Relaxed structures: MgCdSn2O6

In MgCdSn2O6, one Sn atom in 8 (site 1 of 2) was replaced by Ga or Sb. All runs used one cell of 40 atoms, in which the atoms and the lattice relaxed.

MgCdSn2O6 (R3), relaxed in PBEsol (VASP):
{"group": "R3", "cell": {"a": 5.398, "c": 14.425}, "sites": [["Cd", "3a", 0, 0, 0.6298], ["Mg", "3a", 0, 0, 0.3571], ["O", "9b", 0.0242, 0.3549, 0.4228], ["O", "9b", 0.0677, 0.7074, 0.9162], ["Sn", "3a", 0, 0, 0.1486], ["Sn", "3a", 0, 0, 0.8472]]}

Ga substituting for Sn (site 1 of 2) in MgCdSn2O6 (R3), 1 in 8, spin-polarized, relaxed in PBEsol (VASP):
{"group": "R3", "cell": {"a": 10.736, "c": 14.382}, "sites": [["Cd", "3a", 0, 0, 0.6395], ["Cd", "9b", 0.0043, 0.5007, 0.629], ["Ga", "3a", 0, 0, 0.8503], ["Mg", "3a", 0, 0, 0.3574], ["Mg", "9b", 0.1669, 0.8325, 0.6897], ["O", "9b", 0.0013, 0.3456, 0.7555], ["O", "9b", 0.0071, 0.8516, 0.7574], ["O", "9b", 0.0109, 0.8317, 0.0894], ["O", "9b", 0.0134, 0.6998, 0.5833], ["O", "9b", 0.0151, 0.2002, 0.5826], ["O", "9b", 0.0193, 0.1537, 0.2493], ["O", "9b", 0.1652, 0.6766, 0.0888], ["O", "9b", 0.1743, 0.034, 0.9146], ["Sn", "3a", 0, 0, 0.1484], ["Sn", "9b", 0.1675, 0.8324, 0.1804], ["Sn", "9b", 0.1694, 0.8293, 0.4814]]}

Sb substituting for Sn (site 1 of 2) in MgCdSn2O6 (R3), 1 in 8, relaxed in PBEsol (VASP):
{"group": "R3", "cell": {"a": 10.828, "c": 14.452}, "sites": [["Cd", "3a", 0, 0, 0.6228], ["Cd", "9b", 0.1667, 0.8321, 0.9643], ["Mg", "3a", 0, 0, 0.3564], ["Mg", "9b", 0.0006, 0.5, 0.3579], ["O", "9b", 0.0006, 0.8491, 0.757], ["O", "9b", 0.0027, 0.3469, 0.7564], ["O", "9b", 0.0094, 0.8303, 0.0898], ["O", "9b", 0.0137, 0.2035, 0.5842], ["O", "9b", 0.0159, 0.7023, 0.5834], ["O", "9b", 0.0203, 0.1527, 0.25], ["O", "9b", 0.1696, 0.6797, 0.0905], ["O", "9b", 0.1735, 0.0299, 0.9131], ["Sb", "3a", 0, 0, 0.8441], ["Sn", "3a", 0, 0, 0.1482], ["Sn", "9b", 0.0013, 0.5015, 0.8482], ["Sn", "9b", 0.0024, 0.5001, 0.148]]}

Sb substituting for Sn (site 1 of 2) in MgCdSn2O6 (R3), 1 in 8, relaxed in r2SCAN (VASP):
{"group": "R3", "cell": {"a": 10.804, "c": 14.448}, "sites": [["Cd", "3a", 0, 0, 0.6227], ["Cd", "9b", 0.1669, 0.8321, 0.9642], ["Mg", "3a", 0, 0, 0.3562], ["Mg", "9b", 0.0007, 0.5001, 0.3577], ["O", "9b", 0.0008, 0.8488, 0.7575], ["O", "9b", 0.0029, 0.3466, 0.7569], ["O", "9b", 0.0088, 0.8302, 0.0903], ["O", "9b", 0.0133, 0.2043, 0.5838], ["O", "9b", 0.0156, 0.703, 0.583], ["O", "9b", 0.0218, 0.1532, 0.2497], ["O", "9b", 0.1697, 0.6793, 0.0911], ["O", "9b", 0.1728, 0.0304, 0.9125], ["Sb", "3a", 0, 0, 0.8437], ["Sn", "3a", 0, 0, 0.1489], ["Sn", "9b", 0.0013, 0.5015, 0.8477], ["Sn", "9b", 0.0023, 0.5, 0.1486]]}
